Relaxed structures: SiTe2

One point defect at a time was put into SiTe2: Si interstitial; Li interstitial. The perfect cell has 36 atoms. Its lattice was held, and the atoms relaxed.

SiTe2 (C2/c), relaxed in rVV10:
{"group": "C2/c", "cell": {"a": 11.564, "b": 6.676, "c": 6.497, "beta": 124.17}, "sites": [["Si", "4e", 0, 0.0002, 0.25], ["Te", "8f", 0.1343, 0.2277, 0.1341]]}

A neutral Si interstitial in SiTe2 (C2/c), 36-atom cell, relaxed in rVV10:
37
Lattice="0 -9.568 -6.4976 0 -9.5671 6.4963 -10.0135 4.784 3.2488" pbc="T T T"
Te -1.782 -6.143 -3.342
Te -1.392 -11.047 -3.233
Te -5.103 -8.261 -3.196
Si -3.457 -4.902 -1.831
Si -10.012 -4.825 -1.632
Si -6.549 -9.541 -1.497
Te -2.097 -3.279 -0.265
Te -1.725 -13.05 -0.077
Te -1.471 -8.283 -0.11
Te -4.875 -6.166 -0.089
Te -8.456 -3.532 -0.063
Te -5.103 -11.002 0.035
Te -7.972 -8.154 0.221
Te -5.316 -1.332 0.197
Si -3.276 -14.415 1.481
Si -3.484 -4.687 1.459
Si -9.893 -4.847 1.624
Si -0.018 -3.897 1.593
Si -6.781 0.121 1.731
Si -6.525 -9.719 1.779
Te -1.691 -5.906 2.938
Te -4.956 -13.189 3.015
Te -1.585 -10.871 3.14
Te -4.897 -3.417 3.189
Te -8.596 3.319 3.224
Te -8.183 -10.924 3.34
Te -8.403 -6.059 3.335
Te -5.058 -8.36 3.413
Te -8.37 -1.134 3.489
Si -3.261 -4.702 4.754
Si -0.114 -9.639 4.855
Si -10.011 -4.754 4.86
Si -6.715 -9.573 4.98
Te -4.736 -6.161 6.297
Te -1.569 -8.338 6.538
Te -8.238 -8.172 6.53
Te -8.557 -3.486 6.585

A neutral Li interstitial in SiTe2 (C2/c), 36-atom cell, relaxed in rVV10:
37
Lattice="0 -9.568 -6.4976 0 -9.5671 6.4963 -10.0135 4.784 3.2488" pbc="T T T"
Si -0.001 -9.595 -4.877
Te -5.09 -8.258 -3.295
Te -8.502 -6.103 -3.268
Te -1.498 -10.892 -3.225
Te -1.762 -6.077 -3.237
Si -6.53 -9.568 -1.625
Si -3.321 -4.809 -1.641
Te -4.887 -6.092 -0.051
Te -1.762 -13.058 -0.013
Te -5.09 -10.877 0.045
Te -8.082 -8.194 -0.046
Te -1.498 -8.243 -0.024
Te -8.476 -3.514 -0.026
Te -1.944 -3.372 0.045
Te -5.224 -1.284 -0.004
Si -3.281 -14.351 1.623
Si -6.69 -9.629 1.636
Si -0.001 -9.541 1.627
Si -9.98 -4.784 1.624
Si -3.462 -4.784 1.624
Li -0.015 -4.784 1.624
Si -6.69 0.062 1.612
Te -4.82 -13.062 3.236
Te -8.239 -10.903 3.236
Te -1.551 -10.828 3.226
Te -1.944 -6.195 3.202
Te -5.224 -8.284 3.252
Te -8.476 -6.053 3.274
Te -4.887 -3.476 3.299
Te -8.082 -1.373 3.294
Si -6.755 -9.567 4.872
Si -0.029 -9.567 4.872
Si -3.321 -4.759 4.889
Te -1.551 -8.306 6.518
Te -8.239 -8.231 6.508
Te -4.82 -6.072 6.508
Te -8.502 -3.465 6.516

A neutral Li interstitial in SiTe2 (C2/c), 36-atom cell, relaxed in r2SCAN+D3(BJ):
37
Lattice="0 -9.5587 -6.4351 0 -9.5582 6.4344 -10.1573 4.7793 3.2175" pbc="T T T"
Si -0.001 -9.593 -4.83
Te -5.238 -8.276 -3.252
Te -1.46 -10.865 -3.197
Te -8.691 -6.088 -3.234
Te -1.858 -6.054 -3.211
Si -6.657 -9.558 -1.609
Si -3.371 -4.813 -1.619
Te -1.858 -13.063 -0.007
Te -5.238 -10.841 0.034
Te -1.46 -8.252 -0.021
Te -8.168 -8.214 -0.041
Te -4.89 -6.071 -0.035
Te -8.658 -3.542 -0.024
Te -1.999 -3.412 0.033
Te -5.355 -1.267 -0.001
Si -3.333 -14.338 1.608
Si -6.787 -9.607 1.614
Si -0.001 -9.524 1.612
Si -10.13 -4.779 1.609
Si -3.483 -4.779 1.609
Li -0.013 -4.779 1.609
Si -6.787 0.049 1.603
Te -4.827 -13.078 3.21
Te -8.289 -10.859 3.208
Te -1.506 -10.795 3.197
Te -5.355 -8.291 3.218
Te -1.999 -6.146 3.184
Te -8.658 -6.016 3.241
Te -4.89 -3.487 3.252
Te -8.168 -1.345 3.258
Si -6.838 -9.558 4.826
Si -0.023 -9.558 4.826
Si -3.371 -4.745 4.836
Te -8.289 -8.258 6.444
Te -4.827 -6.038 6.441
Te -1.506 -8.322 6.455
Te -8.691 -3.47 6.451
